Relaxed structures: In2S

Superlattices of In2S and In2Se were built with (0001) interfaces. Each has n planes of S and then n of Se, and n was varied. Each stands free: its atoms and lattice relaxed, so the two kinds of layer share one in-plane lattice. The two pure crystals are given unstrained, in the same structure.

In2S (R-3m), relaxed in r2SCAN:
{"group": "R-3m", "cell": {"a": 3.934, "c": 33.872}, "sites": [["In", "6c", 0, 0, 0.135], ["In", "6c", 0, 0, 0.2991], ["S", "6c", 0, 0, 0.4222]]}

In2S (R-3m), relaxed in HSE06:
{"group": "R-3m", "cell": {"a": 3.896, "c": 34.629}, "sites": [["In", "6c", 0, 0, 0.1351], ["In", "6c", 0, 0, 0.2981], ["S", "6c", 0, 0, 0.4238]]}

In2S (R-3m), relaxed in HISS:
{"group": "R-3m", "cell": {"a": 3.833, "c": 35.169}, "sites": [["In", "6c", 0, 0, 0.1356], ["In", "6c", 0, 0, 0.2978], ["S", "6c", 0, 0, 0.4262]]}

In4SeS (R3m), 1 + 1 superlattice, relaxed in PBEsol:
{"group": "R3m", "cell": {"a": 3.929, "c": 33.973}, "sites": [["In", "3a", 0, 0, 0.1335], ["In", "3a", 0, 0, 0.3019], ["In", "3a", 0, 0, 0.7016], ["In", "3a", 0, 0, 0.8627], ["S", "3a", 0, 0, 0.4209], ["Se", "3a", 0, 0, 0.5793]]}

In4SeS (R3m), 1 + 1 superlattice, relaxed in HSE06:
{"group": "R3m", "cell": {"a": 4.021, "c": 34.269}, "sites": [["In", "3a", 0, 0, 0.1371], ["In", "3a", 0, 0, 0.2975], ["In", "3a", 0, 0, 0.6992], ["In", "3a", 0, 0, 0.8666], ["S", "3a", 0, 0, 0.5781], ["Se", "3a", 0, 0, 0.4216]]}

In4SeS (R3m), 1 + 1 superlattice, relaxed in HISS:
{"group": "R3m", "cell": {"a": 3.98, "c": 34.233}, "sites": [["In", "3a", 0, 0, 0.1338], ["In", "3a", 0, 0, 0.3011], ["In", "3a", 0, 0, 0.7019], ["In", "3a", 0, 0, 0.8626], ["S", "3a", 0, 0, 0.4233], ["Se", "3a", 0, 0, 0.5774]]}

In4SeS (R-3m), 2 + 2 superlattice, relaxed in PBEsol:
{"group": "R-3m", "cell": {"a": 3.936, "c": 67.961}, "sites": [["In", "6c", 0, 0, 0.0983], ["In", "6c", 0, 0, 0.1823], ["In", "6c", 0, 0, 0.3176], ["In", "6c", 0, 0, 0.3983], ["S", "6c", 0, 0, 0.0386], ["Se", "6c", 0, 0, 0.4593]]}

In4SeS (R-3m), 2 + 2 superlattice, relaxed in HSE06:
{"group": "R-3m", "cell": {"a": 4.02, "c": 68.624}, "sites": [["In", "6c", 0, 0, 0.1022], ["In", "6c", 0, 0, 0.1824], ["In", "6c", 0, 0, 0.3178], ["In", "6c", 0, 0, 0.4011], ["S", "6c", 0, 0, 0.4618], ["Se", "6c", 0, 0, 0.04]]}

In4SeS (R-3m), 2 + 2 superlattice, relaxed in HISS:
{"group": "R-3m", "cell": {"a": 4.001, "c": 68.344}, "sites": [["In", "6c", 0, 0, 0.1022], ["In", "6c", 0, 0, 0.1823], ["In", "6c", 0, 0, 0.3179], ["In", "6c", 0, 0, 0.4011], ["S", "6c", 0, 0, 0.4622], ["Se", "6c", 0, 0, 0.0398]]}

In2Se (R-3m), relaxed in r2SCAN:
{"group": "R-3m", "cell": {"a": 4.097, "c": 34.108}, "sites": [["In", "6c", 0, 0, 0.1361], ["In", "6c", 0, 0, 0.3006], ["Se", "6c", 0, 0, 0.4209]]}

In2Se (R-3m), relaxed in PBEsol:
{"group": "R-3m", "cell": {"a": 4.004, "c": 34.049}, "sites": [["In", "6c", 0, 0, 0.136], ["In", "6c", 0, 0, 0.3011], ["Se", "6c", 0, 0, 0.4202]]}

In2Se (R-3m), relaxed in HSE06:
{"group": "R-3m", "cell": {"a": 4.108, "c": 34.373}, "sites": [["In", "6c", 0, 0, 0.1358], ["In", "6c", 0, 0, 0.2998], ["Se", "6c", 0, 0, 0.4211]]}

In2Se (R-3m), relaxed in HISS:
{"group": "R-3m", "cell": {"a": 4.084, "c": 34.209}, "sites": [["In", "6c", 0, 0, 0.136], ["In", "6c", 0, 0, 0.3001], ["Se", "6c", 0, 0, 0.4216]]}
